Relaxed structures: ZnIn2O4

In ZnIn2O4, every Zn atom was replaced by Mg, Cu or Cd. Each began in the structure of ZnIn2O4, and the atoms and the lattice relaxed within its symmetry.

CuIn2O4 (Fd-3m), spin-polarized, relaxed in PBE:
{"group": "Fd-3m", "origin": 2, "cell": {"a": 9.041}, "sites": [["Cu", "8a", 0.125, 0.125, 0.125], ["In", "16d", 0, 0, 0.5], ["O", "32e", 0.0059, 0.0059, 0.7441]]}

CdIn2O4 (Fd-3m), held on the lattice of ZnIn2O4, relaxed in PBE:
{"group": "Fd-3m", "origin": 2, "cell": {"a": 9.044}, "sites": [["Cd", "8a", 0.125, 0.125, 0.125], ["In", "16d", 0, 0, 0.5], ["O", "32e", 0.0119, 0.0119, 0.7381]]}
